Computed properties of V2NiPt2Pd (Pmm2)

This crystal was modelled from V2Pt3Pd (Pmm2) by replacing 33.3% of the Pt by Ni in an ordered pattern.

We optimised the atoms and lattice with plane-wave r2SCAN in our DFT code, keeping the symmetry. For comparison we relaxed it with the hybrid HSE06 (our DFT code), PBEsol (our DFT code) and the machine-learned potential SevenNet-0.

Computing times, on virtual CPUs of a shared AMD EPYC server
Method | k-points | One run
r2SCAN (our DFT code) | 14×10×5 | 2.1 min on 1 CPU
PBEsol (our DFT code) | 14×10×5 | 82 s on 1 CPU
r2SCAN+rVV10 (VASP) | 14×10×5 | not given
OFR2 (VASP) | 14×10×5 | not given
HSE12 (our DFT code) | 11×8×4 | 1.7 min on 4 CPUs
HSE06 (our DFT code) | 11×8×4 | 91 s on 4 CPUs
SevenNet-0 | n/a | under 1 s on 1 CPU
PBEsol+DMFT (w2dynamics) | 14×10×4 | not given
One run is the wall time to compute the 6-atom cell from scratch, at fixed geometry with those k-points, plus any analysis of its bands, orbitals and charges, which differs between methods. DMFT's k-points and times are for primitive cells, which can have fewer atoms, and one run covers its bands and all the iterations of its loop.

The properties listed below are for a state with no moment on Ni. HSE06 tends to make a metal's bands too wide and its moments too large, so a GGA is often nearer to measurement. The density of states is a broadened average over interpolated bands, and can be 20% or more from the value at the Fermi level itself.

Formation energy (eV/atom): r2SCAN gives −0.446, HSE06 gives −0.461, PBEsol gives −0.447, SevenNet-0 gives −0.419
Volume per atom (Å³): r2SCAN gives 13.57, HSE06 gives 13.42, PBEsol gives 13.35, SevenNet-0 gives 13.77
Bulk modulus (GPa): PBEsol gives 253, SevenNet-0 gives 211
Density of states within 0.4 eV of E_F (states/eV per atom): r2SCAN gives 0.75, HSE06 gives 0.55, PBEsol gives 0.79
Shear modulus (GPa): PBEsol gives 110, SevenNet-0 gives 48
Debye temperature from elasticity (K): PBEsol gives 399, SevenNet-0 gives 267

It has no band gap in r2SCAN. It has none in HSE12 or HSE06 either. Dynamical mean-field theory (PBEsol+DMFT in w2dynamics; U = 8.5 eV and J = 0.93 eV on Ni d; U = 5.1 eV and J = 0.7 eV on Pd d; U = 4.9 eV and J = 0.64 eV on V d) describes the paramagnet at 600 K. Such results depend on U and J. The paramagnet is a Fermi liquid. It has a mass enhancement of 1.4 and no large unscreened d moment.

At 0 K, r2SCAN finds no imaginary vibration at the zone centre, though SevenNet-0 finds it unstable, with imaginary vibration in a supercell of 48 atoms (down to 85i cm⁻¹). Its r2SCAN energy of mixing from V2Pt3Pd and V2Ni3Pd in the Pmm2 structure is −19 meV/atom.

The crystal is orthorhombic (Pmm2). Its primitive cell in POSCAR format:
V2NiPt2Pd
1.0
2.6948 0 0
0 3.6854 0
0 0 8.1965
V Pd Ni Pt
2 1 1 2
Direct
0 0 0.0079
0.5 0.5 0.4886
0 0 0.6497
0 0 0.3376
0.5 0.5 0.1787
0.5 0.5 0.8423